Relaxed structures: SrCa2F6

Films of SrCa2F6 with (100) faces were cut to different thicknesses. Each has the bulk's composition, and bare surfaces. Indices refer to the conventional cell of the ordered crystal (I4/mmm). On the cubic axes of the simpler crystal in which Ca and Sr aren't told apart, (100) is of the type {110}. The in-plane lattice was held at the bulk's, and all atoms relaxed.

The (100) surface of SrCa2F6 (I4/mmm), 3.9 Å film, relaxed in PBEsol (GPAW):
18
Lattice="16.6928 0 0 0 3.9104 0 0 0 14.9551" pbc="T T F"
F 6.959 0 6.429
F 9.734 0 6.429
F 1.54 0 6.467
F 4.078 0 6.497
F 12.615 0 6.497
F 15.152 0 6.467
Sr 8.346 1.955 6.703
Ca 2.804 1.955 6.817
Ca 13.889 1.955 6.817
Ca 5.542 0 8.138
Ca 11.151 0 8.138
Sr 0 0 8.252
F 1.388 1.955 8.526
F 4.269 1.955 8.459
F 6.806 1.955 8.488
F 9.887 1.955 8.488
F 12.424 1.955 8.459
F 15.305 1.955 8.526

The (100) surface of SrCa2F6 (I4/mmm), 5.9 Å film, relaxed in PBEsol (GPAW):
27
Lattice="16.6928 0 0 0 3.9104 0 0 0 16.9102" pbc="T T F"
F 1.553 0 6.473
F 6.951 0 6.505
F 9.742 0 6.505
F 15.14 0 6.473
Sr 8.346 1.955 6.543
F 4.119 0 6.566
F 12.574 0 6.566
Ca 2.848 1.955 6.664
Ca 13.845 1.955 6.664
Sr 0 0 8.455
Ca 5.562 0 8.455
Ca 11.131 0 8.455
F 1.484 1.955 8.455
F 4.21 1.955 8.455
F 6.896 1.955 8.455
F 9.797 1.955 8.455
F 12.483 1.955 8.455
F 15.209 1.955 8.455
Ca 2.848 1.955 10.246
Ca 13.845 1.955 10.246
F 4.119 0 10.344
F 12.574 0 10.344
F 1.553 0 10.437
F 6.951 0 10.406
F 9.742 0 10.406
F 15.14 0 10.437
Sr 8.346 1.955 10.367

The (100) surface of SrCa2F6 (I4/mmm), 7.8 Å film, relaxed in PBEsol (GPAW):
36
Lattice="16.6928 0 0 0 3.9104 0 0 0 18.8653" pbc="T T F"
F 1.584 0 6.398
F 15.109 0 6.398
F 6.951 0 6.514
F 9.742 0 6.514
F 4.137 0 6.574
F 12.556 0 6.574
Sr 8.346 1.955 6.624
Ca 2.87 1.955 6.71
Ca 13.823 1.955 6.71
Sr 0 0 8.258
Ca 5.55 0 8.377
Ca 11.143 0 8.377
F 1.474 1.955 8.446
F 15.218 1.955 8.446
F 4.201 1.955 8.51
F 6.892 1.955 8.518
F 9.8 1.955 8.518
F 12.492 1.955 8.51
F 1.454 0 10.348
F 15.239 0 10.348
F 4.145 0 10.355
F 6.872 0 10.42
F 9.821 0 10.42
F 12.548 0 10.355
Ca 2.797 1.955 10.488
Ca 13.896 1.955 10.488
Sr 8.346 1.955 10.607
Sr 0 0 12.241
Ca 5.476 0 12.156
Ca 11.217 0 12.156
F 4.21 1.955 12.291
F 12.483 1.955 12.291
F 1.396 1.955 12.351
F 15.297 1.955 12.351
F 6.762 1.955 12.467
F 9.93 1.955 12.467
